Relaxed structures from a DFT study of interstitial Cu in Al2O3 (R-3c)

They can include metastable forms and reference structures, such as a clean host or a free molecule. Learned potentials proposed many of the starting structures, and made any amorphous part.

A periodic cell (Al32CuO48, charge +1), relaxed in r2SCAN:
81
Lattice="-4.7595 -8.2436 0 -9.5189 0 0 -4.7595 -2.7479 -8.6638" pbc="T T T"
Al -9.523 -8.259 -8.435
Al -11.91 -4.115 -8.435
Al -7.129 -4.121 -8.433
Al -14.279 -8.248 -8.303
O -13.348 -9.627 -7.554
O -8.603 -9.615 -7.576
O -15.939 -8.365 -7.555
O -11.168 -8.365 -7.584
O -13.552 -6.751 -7.556
O -8.768 -6.761 -7.641
O -10.995 -5.524 -7.645
O -6.213 -5.491 -7.585
O -13.544 -4.233 -7.576
O -8.807 -4.219 -7.639
O -11.18 -2.638 -7.584
O -6.412 -2.646 -7.574
Al -7.127 -6.869 -6.752
Al -11.907 -6.888 -6.748
Al -9.53 -2.744 -6.749
Al -4.758 -2.75 -6.743
Al -9.536 -5.506 -6.514
Al -16.666 -9.616 -6.246
Al -11.898 -9.631 -6.248
Al -14.271 -5.492 -6.25
O -10.434 -6.92 -5.483
O -7.804 -5.574 -5.496
O -10.309 -3.993 -5.492
O -15.009 -9.726 -5.412
O -10.256 -9.746 -5.412
O -12.628 -8.141 -5.414
O -7.873 -8.114 -5.409
O -15.19 -6.874 -5.414
O -12.611 -5.615 -5.409
O -5.465 -4.01 -5.412
O -8.077 -2.766 -5.406
O -12.829 -2.735 -5.411
Al -9.518 -8.286 -4.577
Al -14.275 -8.244 -4.574
Al -11.936 -4.106 -4.577
Al -7.092 -4.095 -4.579
Cu -9.448 -5.465 -4.327
Al -11.932 -6.891 -4.086
Al -7.096 -6.894 -4.087
Al -9.521 -2.699 -4.082
Al -4.755 -2.747 -4.089
O -6.206 -8.261 -3.251
O -10.963 -8.231 -3.255
O -13.566 -6.982 -3.253
O -6.432 -5.379 -3.257
O -11.164 -2.879 -3.255
O -6.404 -2.854 -3.25
O -8.779 -1.244 -3.252
O -8.737 -7.014 -3.178
O -11.213 -5.417 -3.185
O -3.844 -4.124 -3.249
O -8.604 -4.048 -3.161
O -4.026 -1.271 -3.248
Al -4.768 -5.503 -2.416
Al -7.139 -1.366 -2.415
Al -2.37 -1.379 -2.414
Al -9.53 -5.5 -2.145
Al -9.51 -8.258 -1.914
Al -14.278 -8.244 -1.921
Al -11.915 -4.126 -1.916
Al -7.137 -4.11 -1.912
O -12.627 -8.35 -1.088
O -7.861 -8.359 -1.078
O -5.497 -6.762 -1.088
O -12.826 -5.505 -1.081
O -5.489 -4.247 -1.108
O -7.873 -2.629 -1.078
O -3.101 -2.632 -1.108
O -10.436 -1.379 -1.088
O -5.692 -1.372 -1.108
O -10.237 -6.784 -1.021
O -8.054 -5.478 -1.023
O -10.278 -4.238 -1.02
Al -4.76 -2.75 -0.357
Al -11.914 -6.876 -0.228
Al -7.131 -6.881 -0.228
Al -9.518 -2.738 -0.229

A periodic cell (Al32CuO48, charge +3, atomic moments summing to 1.9 μB), relaxed in r2SCAN:
81
Lattice="-4.7595 -8.2436 0 -9.5189 0 0 -4.7595 -2.7479 -8.6638" pbc="T T T"
Al -9.515 -8.262 -8.438
Al -11.915 -4.118 -8.438
Al -7.125 -4.112 -8.438
Al -14.278 -8.244 -8.262
O -8.752 -6.759 -7.654
O -10.997 -5.532 -7.654
O -8.808 -4.199 -7.653
O -8.592 -9.614 -7.579
O -11.145 -8.337 -7.553
O -6.245 -5.486 -7.554
O -13.547 -4.24 -7.58
O -11.166 -2.667 -7.554
O -6.417 -2.635 -7.579
O -13.331 -9.608 -7.545
O -15.932 -8.383 -7.545
O -13.572 -6.743 -7.545
Al -11.932 -6.87 -6.766
Al -7.124 -6.9 -6.766
Al -9.501 -2.721 -6.767
Al -4.759 -2.75 -6.76
Al -9.52 -5.496 -6.611
Al -16.666 -9.622 -6.253
Al -11.89 -9.624 -6.252
Al -14.277 -5.488 -6.253
O -15.007 -9.753 -5.411
O -10.259 -9.754 -5.412
O -12.609 -8.125 -5.411
O -7.871 -8.103 -5.4
O -15.218 -6.86 -5.411
O -10.347 -6.846 -5.428
O -12.598 -5.624 -5.4
O -7.934 -5.541 -5.427
O -10.274 -4.106 -5.427
O -5.463 -4.012 -5.414
O -8.087 -2.767 -5.4
O -12.834 -2.727 -5.413
Al -9.508 -8.335 -4.588
Al -14.278 -8.245 -4.574
Al -11.983 -4.088 -4.587
Al -7.065 -4.068 -4.587
Cu -9.518 -5.497 -4.332
Al -11.972 -6.926 -4.076
Al -7.054 -6.906 -4.077
Al -9.529 -2.659 -4.075
Al -4.759 -2.75 -4.09
O -10.95 -8.227 -3.263
O -6.439 -5.371 -3.263
O -3.819 -4.134 -3.252
O -11.166 -2.892 -3.263
O -6.428 -2.87 -3.252
O -8.778 -1.241 -3.251
O -4.03 -1.241 -3.252
O -6.204 -8.267 -3.25
O -13.574 -6.983 -3.249
O -8.763 -6.889 -3.236
O -11.103 -5.454 -3.237
O -8.69 -4.149 -3.235
Al -4.76 -5.506 -2.411
Al -7.147 -1.37 -2.411
Al -2.371 -1.372 -2.411
Al -9.518 -5.499 -2.053
Al -9.536 -8.273 -1.896
Al -14.278 -8.245 -1.903
Al -11.913 -4.095 -1.897
Al -7.105 -4.125 -1.896
O -12.62 -8.36 -1.084
O -7.871 -8.328 -1.109
O -5.49 -6.754 -1.084
O -12.793 -5.509 -1.109
O -5.465 -4.252 -1.118
O -7.893 -2.657 -1.111
O -3.105 -2.612 -1.118
O -10.445 -1.38 -1.084
O -5.707 -1.387 -1.118
O -10.229 -6.795 -1.01
O -8.04 -5.463 -1.009
O -10.286 -4.236 -1.009
Al -4.759 -2.75 -0.401
Al -11.912 -6.882 -0.225
Al -7.123 -6.877 -0.225
Al -9.522 -2.732 -0.225

A periodic cell (Al32CuO48, charge -1), relaxed in r2SCAN:
81
Lattice="-4.7595 -8.2436 0 -9.5189 0 0 -4.7595 -2.7479 -8.6638" pbc="T T T"
Al -14.286 -8.232 -8.428
Al -11.882 -4.125 -8.41
Al -9.531 -8.233 -8.317
Al -7.009 -4.094 -8.163
O -6.218 -5.787 -7.806
O -11.182 -10.604 -7.732
O -13.397 -9.57 -7.574
O -15.922 -8.401 -7.55
O -11.185 -8.247 -7.552
O -13.52 -6.749 -7.598
O -13.539 -4.228 -7.619
O -11.179 -2.648 -7.552
O -8.597 -9.618 -7.525
O -8.797 -6.75 -7.536
O -10.953 -5.461 -7.548
O -8.758 -4.208 -7.53
Al -4.841 -2.747 -6.752
Al -7.155 -6.929 -6.726
Al -11.901 -6.814 -6.71
Al -9.528 -2.711 -6.725
Al -14.364 -5.483 -6.481
O -6.15 -4.05 -6.413
Al -11.916 -9.537 -6.312
Al -16.681 -9.644 -6.216
Al -9.52 -5.491 -6.221
O -10.279 -9.754 -5.406
O -15.035 -9.724 -5.384
O -7.881 -8.154 -5.387
O -12.643 -8.106 -5.389
O -15.209 -6.91 -5.421
O -10.428 -6.879 -5.391
O -7.889 -5.655 -5.38
O -12.57 -5.606 -5.408
O -10.236 -3.994 -5.388
O -12.84 -2.76 -5.383
O -8.107 -2.638 -5.424
Al -7.106 -4.024 -4.844
Al -14.284 -8.254 -4.547
Al -9.53 -8.263 -4.549
Al -11.889 -4.104 -4.532
Cu -5.114 -4.982 -4.394
Al -11.88 -6.859 -4.079
Al -9.507 -2.733 -4.069
Al -7.164 -6.873 -4.04
Al -4.775 -2.738 -3.994
O -8.546 -4.117 -3.296
O -10.979 -8.234 -3.228
O -6.208 -8.247 -3.216
O -13.525 -6.953 -3.207
O -8.811 -6.982 -3.239
O -11.144 -5.382 -3.246
O -11.134 -2.826 -3.206
O -6.426 -2.782 -3.156
O -8.794 -1.237 -3.216
O -4.033 -1.248 -3.223
O -3.725 -4.087 -3.068
O -6.421 -5.566 -2.975
Al -9.491 -5.477 -2.434
Al -7.146 -1.336 -2.368
Al -2.39 -1.357 -2.312
Al -4.69 -5.51 -2.185
Al -7.107 -4.106 -1.972
Al -14.279 -8.23 -1.896
Al -9.517 -8.224 -1.901
Al -11.856 -4.088 -1.857
O -12.619 -8.34 -1.06
O -7.875 -8.306 -1.105
O -10.255 -6.752 -1.068
O -8.076 -5.457 -1.077
O -10.191 -4.257 -1.148
O -7.854 -2.629 -1.079
O -5.413 -6.744 -1.007
O -12.769 -5.478 -0.989
O -5.464 -4.207 -1.028
O -3.096 -2.601 -1.05
O -10.426 -1.345 -1.03
O -5.667 -1.342 -1.036
Al -7.156 -6.817 -0.316
Al -9.504 -2.774 -0.334
Al -11.883 -6.876 -0.191
Al -4.714 -2.711 -0.209

A periodic cell (Al32CuO48, charge -3), relaxed in r2SCAN:
81
Lattice="-4.7595 -8.2436 0 -9.5189 0 0 -4.7595 -2.7479 -8.6638" pbc="T T T"
Al -14.314 -8.23 -8.354
Al -11.89 -4.122 -8.418
Al -9.494 -8.256 -8.312
Al -7.035 -4.055 -8.199
O -11.233 -10.555 -7.796
O -6.251 -5.777 -7.818
O -15.954 -8.405 -7.569
O -11.175 -8.214 -7.592
O -13.543 -6.705 -7.571
O -8.799 -6.749 -7.567
O -10.97 -5.457 -7.559
O -13.554 -4.21 -7.627
O -8.79 -4.203 -7.568
O -11.17 -2.656 -7.562
O -13.468 -9.563 -7.496
O -8.575 -9.636 -7.498
Al -7.163 -6.919 -6.702
Al -11.921 -6.813 -6.716
Al -4.861 -2.777 -6.693
Al -9.534 -2.718 -6.712
O -6.255 -4.033 -6.481
Al -11.934 -9.536 -6.389
Al -14.401 -5.434 -6.433
Al -9.546 -5.491 -6.257
Al -16.659 -9.612 -6.22
O -15.17 -6.953 -5.536
O -15.018 -9.729 -5.374
O -10.279 -9.688 -5.441
O -12.627 -8.112 -5.407
O -7.87 -8.141 -5.423
O -10.431 -6.868 -5.408
O -7.95 -5.66 -5.444
O -12.56 -5.608 -5.395
O -10.231 -4.003 -5.392
O -12.729 -2.693 -5.358
O -8.098 -2.663 -5.408
Al -7.094 -4.088 -4.88
Al -14.283 -8.239 -4.575
Al -9.47 -8.207 -4.572
Al -11.891 -4.094 -4.541
Cu -5.144 -4.899 -4.307
Al -11.865 -6.865 -4.093
Al -9.481 -2.75 -4.069
Al -4.743 -2.685 -4.075
Al -7.021 -6.629 -3.92
O -8.816 -6.948 -3.254
O -4.013 -1.221 -3.25
O -10.959 -8.242 -3.245
O -6.16 -8.247 -3.245
O -13.471 -7.028 -3.204
O -11.147 -5.384 -3.25
O -8.556 -4.139 -3.248
O -11.109 -2.822 -3.21
O -6.386 -2.801 -3.163
O -8.757 -1.274 -3.216
O -3.71 -4.06 -3.138
Al -9.525 -5.476 -2.373
Al -7.104 -1.365 -2.382
Al -2.367 -1.342 -2.356
O -6.67 -5.935 -2.291
Al -4.775 -5.593 -2.215
Al -7.124 -4.143 -1.954
Al -14.214 -8.285 -1.911
Al -9.513 -8.216 -1.929
Al -11.893 -4.087 -1.883
O -12.569 -8.38 -1.069
O -7.868 -8.3 -1.141
O -10.283 -6.776 -1.076
O -10.263 -4.236 -1.143
O -7.856 -2.636 -1.073
O -3.11 -2.584 -1.091
O -5.649 -1.357 -1.057
O -12.764 -5.47 -1.022
O -5.452 -4.213 -1.036
O -10.42 -1.356 -1.049
O -5.186 -6.858 -0.904
O -8.246 -5.375 -0.912
Al -7.049 -6.748 -0.569
Al -9.525 -2.793 -0.308
Al -11.898 -6.883 -0.202
Al -4.709 -2.724 -0.235

A periodic cell (Al32CuO48, charge -2, atomic moments summing to 0.7 μB), relaxed in r2SCAN:
81
Lattice="-4.7595 -8.2436 0 -9.5189 0 0 -4.7595 -2.7479 -8.6638" pbc="T T T"
Al -14.291 -8.229 -8.429
Al -11.887 -4.136 -8.386
Al -9.532 -8.237 -8.34
Al -7.005 -4.094 -8.182
O -6.23 -5.822 -7.811
O -11.184 -10.576 -7.743
O -13.406 -9.568 -7.578
O -15.936 -8.428 -7.572
O -11.188 -8.236 -7.568
O -13.52 -6.764 -7.578
O -8.793 -6.76 -7.553
O -10.932 -5.47 -7.563
O -13.54 -4.244 -7.603
O -8.608 -9.626 -7.534
O -8.753 -4.21 -7.53
O -11.186 -2.654 -7.537
Al -7.162 -6.96 -6.739
Al -11.885 -6.813 -6.713
Al -4.845 -2.769 -6.734
Al -9.529 -2.714 -6.723
O -6.182 -4.047 -6.5
Al -14.383 -5.527 -6.407
Al -11.913 -9.528 -6.325
Al -16.689 -9.653 -6.213
Al -9.524 -5.501 -6.228
O -15.285 -7.051 -5.464
O -15.039 -9.745 -5.378
O -10.292 -9.72 -5.408
O -7.909 -8.181 -5.394
O -12.639 -8.11 -5.389
O -10.385 -6.904 -5.396
O -7.894 -5.669 -5.4
O -12.406 -5.619 -5.426
O -10.22 -3.996 -5.384
O -12.855 -2.756 -5.387
O -8.109 -2.626 -5.437
Al -7.103 -4.039 -4.966
Al -14.285 -8.261 -4.551
Al -9.522 -8.253 -4.545
Al -11.905 -4.103 -4.546
Cu -5.15 -4.842 -4.379
Al -7.136 -6.872 -4.061
Al -11.87 -6.843 -4.09
Al -9.498 -2.742 -4.067
Al -4.875 -2.681 -3.973
O -8.536 -4.103 -3.286
O -6.21 -8.26 -3.205
O -10.975 -8.209 -3.213
O -13.506 -6.994 -3.194
O -8.792 -6.972 -3.236
O -11.131 -5.375 -3.228
O -11.135 -2.826 -3.207
O -8.797 -1.247 -3.207
O -4.038 -1.232 -3.217
O -3.732 -4.084 -3.088
O -6.413 -5.577 -2.975
O -6.382 -2.683 -2.983
Al -9.473 -5.465 -2.431
Al -2.396 -1.362 -2.318
Al -7.163 -1.285 -2.322
Al -4.688 -5.531 -2.226
Al -7.092 -4.077 -1.993
Al -14.291 -8.237 -1.896
Al -9.514 -8.214 -1.896
Al -11.855 -4.096 -1.872
O -7.871 -8.304 -1.105
O -10.252 -6.749 -1.064
O -8.071 -5.447 -1.079
O -10.189 -4.252 -1.143
O -3.101 -2.603 -1.06
O -12.632 -8.338 -1.044
O -5.411 -6.748 -1.019
O -12.769 -5.487 -1.008
O -5.452 -4.221 -1.03
O -7.867 -2.623 -1.038
O -10.432 -1.351 -1.018
O -5.656 -1.295 -0.979
Al -7.152 -6.806 -0.327
Al -9.506 -2.776 -0.286
Al -11.887 -6.879 -0.189
Al -4.719 -2.712 -0.217

A periodic cell (Al32CuO48, atomic moments summing to 0.7 μB), relaxed in r2SCAN:
81
Lattice="-4.7595 -8.2436 0 -9.5189 0 0 -4.7595 -2.7479 -8.6638" pbc="T T T"
Al -14.28 -8.244 -8.425
Al -11.885 -4.118 -8.428
Al -7.134 -4.099 -8.408
Al -9.517 -8.235 -8.33
O -6.224 -5.577 -7.696
O -13.372 -9.596 -7.571
O -15.926 -8.358 -7.567
O -11.173 -8.33 -7.553
O -13.524 -6.755 -7.615
O -8.793 -6.743 -7.551
O -10.967 -5.48 -7.575
O -13.544 -4.225 -7.637
O -8.779 -4.214 -7.553
O -11.177 -2.636 -7.569
O -6.432 -2.56 -7.645
O -8.596 -9.616 -7.542
Al -4.792 -2.743 -6.752
Al -11.887 -6.854 -6.727
Al -7.147 -6.876 -6.734
Al -9.529 -2.726 -6.731
Al -14.293 -5.512 -6.482
Al -11.906 -9.595 -6.261
Al -16.673 -9.618 -6.234
Al -9.526 -5.48 -6.238
O -5.787 -4.009 -5.862
O -15.029 -9.718 -5.404
O -10.259 -9.73 -5.392
O -12.636 -8.115 -5.404
O -7.882 -8.132 -5.399
O -15.198 -6.89 -5.447
O -10.438 -6.866 -5.407
O -12.593 -5.599 -5.44
O -7.882 -5.617 -5.392
O -10.25 -3.995 -5.403
O -12.847 -2.751 -5.395
O -8.102 -2.692 -5.416
Al -14.283 -8.246 -4.566
Al -9.536 -8.234 -4.563
Al -7.189 -4.057 -4.638
Al -11.888 -4.094 -4.539
Cu -4.998 -5.031 -4.345
Al -11.888 -6.864 -4.08
Al -7.186 -6.884 -4.066
Al -9.525 -2.72 -4.085
Al -4.743 -2.687 -3.996
O -8.6 -4.105 -3.267
O -10.979 -8.24 -3.239
O -6.213 -8.23 -3.246
O -13.519 -6.987 -3.201
O -8.826 -6.976 -3.243
O -11.167 -5.375 -3.244
O -11.132 -2.819 -3.227
O -6.44 -2.833 -3.233
O -8.793 -1.244 -3.241
O -4.02 -1.219 -3.226
O -6.523 -5.498 -3.07
O -3.712 -3.994 -3.049
Al -9.514 -5.485 -2.416
Al -7.149 -1.352 -2.397
Al -2.372 -1.352 -2.388
Al -4.717 -5.509 -2.205
Al -14.269 -8.233 -1.919
Al -9.521 -8.226 -1.911
Al -11.859 -4.089 -1.86
Al -7.139 -4.123 -1.926
O -12.619 -8.346 -1.07
O -7.868 -8.328 -1.086
O -10.256 -6.752 -1.072
O -8.078 -5.482 -1.059
O -10.219 -4.237 -1.103
O -7.858 -2.63 -1.097
O -5.672 -1.365 -1.072
O -10.434 -1.348 -1.092
O -5.45 -6.759 -1.022
O -12.793 -5.48 -1.008
O -5.49 -4.228 -1.033
O -3.093 -2.594 -1.04
Al -9.513 -2.736 -0.332
Al -11.888 -6.873 -0.208
Al -7.145 -6.848 -0.245
Al -4.746 -2.731 -0.22

A periodic cell (Al32CuO48, charge +2, atomic moments summing to 1 μB), relaxed in r2SCAN:
81
Lattice="-4.7595 -8.2436 0 -9.5189 0 0 -4.7595 -2.7479 -8.6638" pbc="T T T"
Al -9.521 -8.265 -8.438
Al -11.907 -4.118 -8.436
Al -7.128 -4.116 -8.441
Al -14.276 -8.244 -8.278
O -8.751 -6.767 -7.659
O -8.595 -9.618 -7.575
O -11.16 -8.357 -7.576
O -10.985 -5.525 -7.643
O -6.221 -5.486 -7.577
O -13.54 -4.236 -7.576
O -8.805 -4.214 -7.643
O -11.165 -2.66 -7.558
O -6.417 -2.641 -7.58
O -13.345 -9.621 -7.546
O -15.93 -8.376 -7.543
O -13.555 -6.747 -7.548
Al -11.91 -6.883 -6.753
Al -7.119 -6.878 -6.759
Al -4.759 -2.754 -6.754
Al -9.509 -2.743 -6.745
Al -9.505 -5.523 -6.573
Al -11.899 -9.629 -6.253
Al -14.269 -5.492 -6.253
Al -16.664 -9.62 -6.248
O -10.404 -6.898 -5.476
O -7.856 -5.563 -5.477
O -15.007 -9.758 -5.402
O -10.261 -9.759 -5.42
O -12.623 -8.136 -5.409
O -7.874 -8.111 -5.405
O -15.197 -6.872 -5.417
O -12.603 -5.617 -5.401
O -10.259 -4.096 -5.414
O -5.46 -4.013 -5.414
O -8.08 -2.77 -5.396
O -12.826 -2.735 -5.41
Al -9.526 -8.317 -4.607
Al -14.278 -8.249 -4.572
Al -11.967 -4.099 -4.567
Al -7.075 -4.09 -4.586
Cu -9.517 -5.497 -4.332
Al -11.961 -6.905 -4.077
Al -7.07 -6.895 -4.096
Al -9.51 -2.676 -4.056
Al -4.758 -2.745 -4.092
O -6.211 -8.259 -3.252
O -10.957 -8.225 -3.266
O -6.434 -5.377 -3.262
O -11.163 -2.884 -3.258
O -6.414 -2.859 -3.254
O -4.03 -1.237 -3.261
O -13.576 -6.982 -3.249
O -8.778 -6.898 -3.25
O -11.18 -5.432 -3.186
O -8.634 -4.096 -3.186
O -3.839 -4.122 -3.246
O -8.775 -1.235 -3.243
Al -4.768 -5.503 -2.41
Al -7.138 -1.366 -2.41
Al -2.373 -1.375 -2.415
Al -9.535 -5.472 -2.09
Al -9.529 -8.252 -1.917
Al -14.278 -8.241 -1.909
Al -11.918 -4.116 -1.904
Al -7.128 -4.112 -1.91
O -12.62 -8.353 -1.083
O -7.872 -8.335 -1.105
O -5.498 -6.759 -1.087
O -12.816 -5.509 -1.086
O -5.482 -4.248 -1.116
O -7.877 -2.638 -1.088
O -3.107 -2.619 -1.12
O -10.443 -1.377 -1.088
O -5.693 -1.374 -1.117
O -10.232 -6.781 -1.02
O -8.053 -5.47 -1.02
O -10.287 -4.228 -1.005
Al -4.761 -2.751 -0.385
Al -11.91 -6.879 -0.222
Al -7.131 -6.876 -0.228
Al -9.517 -2.73 -0.225

A periodic cell (Al32CuO48, charge +3, atomic moments summing to 1.9 μB), relaxed in r2SCAN:
81
Lattice="-4.7595 -8.2436 0 -9.5189 0 0 -4.7595 -2.7479 -8.6638" pbc="T T T"
Al -14.287 -8.223 -8.407
Al -9.506 -8.224 -8.407
Al -7.138 -4.119 -8.407
Al -11.896 -4.108 -8.21
O -13.374 -9.635 -7.622
O -11.186 -8.309 -7.623
O -6.371 -2.622 -7.622
O -8.627 -9.591 -7.513
O -15.921 -8.343 -7.543
O -13.543 -6.778 -7.512
O -8.793 -6.747 -7.543
O -10.945 -5.475 -7.492
O -6.217 -5.476 -7.543
O -13.554 -4.249 -7.492
O -8.76 -4.198 -7.513
O -11.19 -2.6 -7.492
Al -7.137 -6.857 -6.723
Al -11.878 -6.84 -6.72
Al -4.752 -2.759 -6.72
Al -9.542 -2.727 -6.723
Al -11.898 -9.604 -6.581
Al -16.657 -9.596 -6.211
Al -14.283 -5.483 -6.21
Al -9.512 -5.486 -6.21
O -14.984 -9.726 -5.368
O -10.377 -9.657 -5.356
O -12.612 -8.261 -5.357
O -7.844 -8.119 -5.38
O -10.458 -6.87 -5.366
O -15.208 -6.836 -5.38
O -12.624 -5.624 -5.369
O -7.878 -5.613 -5.379
O -10.221 -3.979 -5.37
O -5.49 -3.972 -5.366
O -12.845 -2.72 -5.37
O -7.943 -2.649 -5.357
Al -14.35 -8.196 -4.563
Al -9.449 -8.184 -4.564
Al -7.134 -4.187 -4.563
Al -11.897 -4.107 -4.537
Al -7.136 -1.358 -4.263
Al -7.136 -6.856 -4.053
Al -11.897 -6.763 -4.037
Al -9.595 -2.779 -4.037
Al -4.677 -2.778 -4.037
O -11.053 -8.267 -3.259
O -6.401 -2.758 -3.256
O -8.717 -1.295 -3.259
O -6.199 -8.241 -3.223
O -13.536 -7.002 -3.227
O -8.806 -6.974 -3.224
O -11.152 -5.343 -3.214
O -6.407 -5.348 -3.224
O -8.571 -4.08 -3.226
O -3.822 -4.134 -3.214
O -11.198 -2.843 -3.214
O -4.065 -1.239 -3.226
Al -9.519 -5.471 -2.379
Al -4.747 -5.487 -2.379
Al -2.386 -1.367 -2.378
Cu -7.138 -1.361 -2
Al -14.294 -8.218 -1.883
Al -9.501 -8.22 -1.884
Al -11.897 -4.108 -1.868
Al -7.139 -4.127 -1.883
O -7.852 -8.357 -1.093
O -10.274 -6.758 -1.076
O -5.482 -6.723 -1.092
O -8.08 -5.488 -1.093
O -5.484 -4.191 -1.076
O -10.414 -1.378 -1.075
O -12.822 -5.486 -1.046
O -10.24 -4.221 -1.046
O -3.109 -2.618 -1.046
O -12.711 -8.323 -0.899
O -7.84 -2.706 -0.897
O -5.622 -1.296 -0.897
Al -7.138 -6.857 -0.381
Al -11.888 -6.818 -0.172
Al -4.73 -2.761 -0.172
Al -9.555 -2.745 -0.171

A periodic cell (Al32CuO48, charge -1), relaxed in r2SCAN:
81
Lattice="-4.7595 -8.2436 0 -9.5189 0 0 -4.7595 -2.7479 -8.6638" pbc="T T T"
Al -14.259 -8.282 -8.489
Al -9.514 -8.263 -8.418
Al -7.123 -4.178 -8.358
Al -11.89 -4.148 -8.411
O -6.142 -5.541 -7.655
O -8.585 -9.64 -7.578
O -15.907 -8.383 -7.595
O -13.561 -6.778 -7.59
O -8.787 -6.795 -7.553
O -10.998 -5.524 -7.608
O -8.801 -4.272 -7.567
O -13.532 -4.242 -7.579
O -11.166 -2.669 -7.558
O -13.355 -9.647 -7.541
O -11.142 -8.421 -7.546
O -6.384 -2.683 -7.506
Al -7.089 -6.882 -6.865
Al -11.931 -6.89 -6.815
Al -9.507 -2.807 -6.724
Al -4.724 -2.761 -6.71
Al -16.626 -9.636 -6.256
Al -14.267 -5.5 -6.275
Al -11.891 -9.612 -6.175
Al -9.473 -5.622 -6.028
O -7.598 -5.435 -5.681
O -10.66 -7.02 -5.579
O -7.84 -8.137 -5.474
O -15.009 -9.773 -5.393
O -10.22 -9.732 -5.382
O -12.712 -8.183 -5.397
O -15.175 -6.901 -5.444
O -12.66 -5.61 -5.418
O -10.231 -4.051 -5.386
O -5.418 -3.993 -5.409
O -12.785 -2.748 -5.401
O -8.052 -2.746 -5.389
Al -14.315 -8.277 -4.55
Al -9.522 -8.18 -4.596
Al -11.899 -4.151 -4.567
Al -7.066 -4.058 -4.582
Al -7.202 -6.711 -4.386
O -9.063 -6.367 -4.287
Al -11.945 -6.911 -4.151
Al -9.498 -2.771 -4.067
Al -4.717 -2.736 -4.074
O -10.947 -8.228 -3.251
O -11.233 -5.428 -3.259
O -6.347 -5.341 -3.296
O -6.153 -8.338 -3.215
O -13.559 -7 -3.235
O -8.537 -4.105 -3.228
O -3.82 -4.125 -3.239
O -11.144 -2.909 -3.235
O -6.371 -2.842 -3.245
O -8.753 -1.294 -3.233
O -4.004 -1.282 -3.225
Al -9.488 -5.653 -2.657
Al -4.735 -5.499 -2.408
Al -2.363 -1.457 -2.378
Al -7.113 -1.381 -2.4
Cu -7.65 -7.103 -2.344
Al -14.255 -8.287 -1.918
Al -11.86 -4.18 -1.921
Al -7.132 -4.13 -1.904
Al -9.54 -8.27 -1.844
O -12.612 -8.375 -1.077
O -5.491 -6.804 -1.063
O -12.823 -5.526 -1.07
O -10.211 -4.285 -1.115
O -5.468 -4.257 -1.072
O -3.091 -2.704 -1.058
O -7.854 -2.641 -1.085
O -10.419 -1.409 -1.077
O -5.68 -1.404 -1.068
O -10.289 -6.794 -1.023
O -7.857 -8.478 -0.889
O -7.937 -5.446 -0.904
Al -9.499 -2.794 -0.278
Al -11.907 -6.896 -0.221
Al -4.755 -2.768 -0.167
Al -7.1 -6.909 -0.054
